Relaxed structures: WN

In WN, a fraction x of the W atoms was replaced by Ta. Every composition used one cell of 16 atoms with 8 of these sites, and the atoms and the lattice relaxed.

WN (P63mc), relaxed in SG4 (VASP):
{"group": "P6_3mc", "cell": {"a": 5.662, "c": 5.746}, "sites": [["N", "2b", "1/3", "2/3", 0.7329], ["N", "6c", 0.1669, 0.3339, 0.2565], ["W", "2a", 0, 0, 0.4986], ["W", "6c", 0.0131, 0.5065, 0.0005]]}

WN (P63mc), relaxed in r2SCAN+SOC (our DFT code):
{"group": "P6_3mc", "cell": {"a": 5.712, "c": 5.739}, "sites": [["N", "2b", "1/3", "2/3", 0.7211], ["N", "6c", 0.1671, 0.3342, 0.2604], ["W", "2a", 0, 0, 0.4993], ["W", "6c", 0.0247, 0.5124, 0.0003]]}

WN (P63mc), relaxed in HISS+SOC (our DFT code):
{"group": "P6_3mc", "cell": {"a": 5.675, "c": 5.683}, "sites": [["N", "2b", "1/3", "2/3", 0.7211], ["N", "6c", 0.1671, 0.3341, 0.26], ["W", "2a", 0, 0, 0.0013], ["W", "6c", 0.0276, 0.5138, 0]]}

Ta3W5N8 (C2/m), relaxed in PBEsol (our DFT code):
{"group": "C2/m", "cell": {"a": 9.837, "b": 5.718, "c": 5.779, "beta": 90.04}, "sites": [["N", "4i", 0.1668, 0.5, 0.7477], ["N", "4i", 0.1678, 0, 0.7487], ["N", "8j", 0.0821, 0.2512, 0.2503], ["Ta", "2c", 0, 0, 0.5], ["Ta", "4e", 0.25, 0.25, 0], ["W", "2a", 0, 0, 0], ["W", "2b", 0, 0.5, 0], ["W", "2d", 0, 0.5, 0.5], ["W", "4f", 0.25, 0.25, 0.5]]}

Ta5W3N8 (C2/m), relaxed in PBEsol (our DFT code):
{"group": "C2/m", "cell": {"a": 9.883, "b": 5.748, "c": 5.815, "beta": 90.08}, "sites": [["N", "4i", 0.1679, 0.5, 0.2513], ["N", "4i", 0.1686, 0, 0.2522], ["N", "8j", 0.0825, 0.2507, 0.7496], ["Ta", "2a", 0, 0, 0], ["Ta", "2c", 0, 0, 0.5], ["Ta", "2d", 0, 0.5, 0.5], ["Ta", "4e", 0.25, 0.25, 0], ["W", "2b", 0, 0.5, 0], ["W", "4f", 0.25, 0.25, 0.5]]}

Ta5W3N8 (C2/m), relaxed in SG4 (VASP):
{"group": "C2/m", "cell": {"a": 9.886, "b": 5.748, "c": 5.82, "beta": 90.08}, "sites": [["N", "4i", 0.1679, 0.5, 0.2513], ["N", "4i", 0.1686, 0, 0.2521], ["N", "8j", 0.0826, 0.2508, 0.7496], ["Ta", "2a", 0, 0, 0], ["Ta", "2c", 0, 0, 0.5], ["Ta", "2d", 0, 0.5, 0.5], ["Ta", "4e", 0.25, 0.25, 0], ["W", "2b", 0, 0.5, 0], ["W", "4f", 0.25, 0.25, 0.5]]}

Ta5W3N8 (C2/m), relaxed in r2SCAN+SOC (our DFT code):
{"group": "C2/m", "cell": {"a": 9.915, "b": 5.775, "c": 5.845, "beta": 90.11}, "sites": [["N", "4i", 0.1682, 0.5, 0.751], ["N", "4i", 0.1685, 0, 0.7515], ["N", "8j", 0.0822, 0.2503, 0.2496], ["Ta", "2a", 0, 0, 0], ["Ta", "2b", 0, 0.5, 0], ["Ta", "2c", 0, 0, 0.5], ["Ta", "4f", 0.25, 0.25, 0.5], ["W", "2d", 0, 0.5, 0.5], ["W", "4e", 0.25, 0.25, 0]]}

Ta5W3N8 (C2/m), relaxed in HISS+SOC (our DFT code):
{"group": "C2/m", "cell": {"a": 9.827, "b": 5.77, "c": 5.789, "beta": 90.2}, "sites": [["N", "4i", 0.1691, 0.5, 0.2509], ["N", "4i", 0.1694, 0, 0.2514], ["N", "8j", 0.081, 0.2498, 0.7496], ["Ta", "2a", 0, 0, 0], ["Ta", "2c", 0, 0, 0.5], ["Ta", "2d", 0, 0.5, 0.5], ["Ta", "4e", 0.25, 0.25, 0], ["W", "2b", 0, 0.5, 0], ["W", "4f", 0.25, 0.25, 0.5]]}

Ta5W3N8 (C2/m), relaxed in HSE06 (our DFT code):
{"group": "C2/m", "cell": {"a": 9.863, "b": 5.773, "c": 5.814, "beta": 90.19}, "sites": [["N", "4i", 0.1688, 0.5, 0.7511], ["N", "4i", 0.1693, 0, 0.7517], ["N", "8j", 0.0815, 0.2503, 0.2496], ["Ta", "2a", 0, 0, 0], ["Ta", "2b", 0, 0.5, 0], ["Ta", "2c", 0, 0, 0.5], ["Ta", "4f", 0.25, 0.25, 0.5], ["W", "2d", 0, 0.5, 0.5], ["W", "4e", 0.25, 0.25, 0]]}

Ta7WN8 (P-3m1), relaxed in r2SCAN (our DFT code):
{"group": "P-3m1", "cell": {"a": 5.783, "c": 5.879}, "sites": [["N", "2d", "1/3", "2/3", 0.7496], ["N", "6i", 0.166, 0.3319, 0.2506], ["Ta", "1a", 0, 0, 0], ["Ta", "3e", 0, 0.5, 0], ["Ta", "3f", 0, 0.5, 0.5], ["W", "1b", 0, 0, 0.5]]}

Ta7WN8 (P-3m1), relaxed in PBEsol (our DFT code):
{"group": "P-3m1", "cell": {"a": 5.761, "c": 5.846}, "sites": [["N", "2d", "1/3", "2/3", 0.7497], ["N", "6i", 0.1657, 0.3315, 0.251], ["Ta", "1a", 0, 0, 0], ["Ta", "3e", 0, 0.5, 0], ["Ta", "3f", 0, 0.5, 0.5], ["W", "1b", 0, 0, 0.5]]}

TaN (P63/mmc), relaxed in SG4 (VASP):
{"group": "P6_3/mmc", "cell": {"a": 2.892, "c": 5.859}, "sites": [["N", "2c", "1/3", "2/3", 0.25], ["Ta", "2a", 0, 0, 0]]}

TaN (P63/mmc), relaxed in r2SCAN+SOC (our DFT code):
{"group": "P6_3/mmc", "cell": {"a": 2.904, "c": 5.881}, "sites": [["N", "2d", "1/3", "2/3", 0.75], ["Ta", "2a", 0, 0, 0]]}

TaN (P63/mmc), relaxed in HISS+SOC (our DFT code):
{"group": "P6_3/mmc", "cell": {"a": 2.888, "c": 5.838}, "sites": [["N", "2c", "1/3", "2/3", 0.25], ["Ta", "2a", 0, 0, 0]]}

TaN (P63/mmc), relaxed in HSE06 (our DFT code):
{"group": "P6_3/mmc", "cell": {"a": 2.896, "c": 5.86}, "sites": [["N", "2c", "1/3", "2/3", 0.25], ["Ta", "2a", 0, 0, 0]]}
